Cubic AgCu4Sn from first principles

The starting structure is a calculated one from the Alexandria database (agm001173749).

Our DFT code relaxed the cell in r2SCAN, with our DFT code's soft PAW datasets, plane waves to 500 eV, Gaussian smearing of 0.1 eV. A copy was also relaxed with PBEsol (our DFT code) and the machine-learned potential PET-MAD-S 1.6.

Computing times, on virtual CPUs of a shared AMD EPYC server
Method | k-points | One run
r2SCAN (our DFT code) | 9×9×9 | 39 s on 1 CPU
PBEsol (our DFT code) | 9×9×9 | 19 s on 1 CPU
MVS (VASP) | 9×9×9 | not given
TPSS (VASP) | 9×9×9 | not given
HSE06 (our DFT code) | 7×7×7 | 53 s on 4 CPUs
PET-MAD-S 1.6 | n/a | under 1 s on 1 CPU
One run is the wall time to compute the 6-atom cell from scratch, at fixed geometry with those k-points, plus any analysis of its bands, orbitals and charges, which differs between methods.

The plasma energy is the unscreened one, from the bands' slopes on the Fermi surface, which was sampled on a fine grid of its own, and not on the k-mesh. It is not the plasmon's energy, which is shifted by transitions between bands. Among metals that have been measured, Drude fits to optical data mostly come within 10% of such values for simple and noble metals. They are up to about 40% lower for transition metals and their compounds, and lower still for strongly correlated ones. The resistivity is only the part that phonons cause in a perfect, ordered crystal, by the Boltzmann equation with harmonic phonons and no thermal expansion. In tests, half of 74 compounds measured 1.1 to 2 times r2SCAN's value, or 1.2 to 2.1 times PBEsol's, in part from their defects. A quarter measured more, carbides often several times as much, and a few about a third less than was computed.

The crystal is cubic, F-43m (No. 216), with a = 6.978 Å. Its sites are Cu 16e (0.125, 0.125, 0.625); Ag 4a (0, 0, 0); Sn 4c (1/4, 1/4, 1/4).

Method | Formation energy (eV/atom) | Volume per atom (Å³) | Resistivity from phonons at 300 K (mean over directions), in μΩ cm | Drude plasma energy (mean over directions), in eV
r2SCAN | 0.050 | 14.16 | 12.0 | 6.78
PBEsol | 0.008 | 13.92 | 11.0 | 6.71
PET-MAD-S 1.6 | 0.038 | 14.21 | n/a | n/a

It has no band gap in r2SCAN. It has none in HSE06 either.

At 0 K, r2SCAN finds no imaginary vibration in a supercell of 162 atoms. In r2SCAN it is unstable against its elements.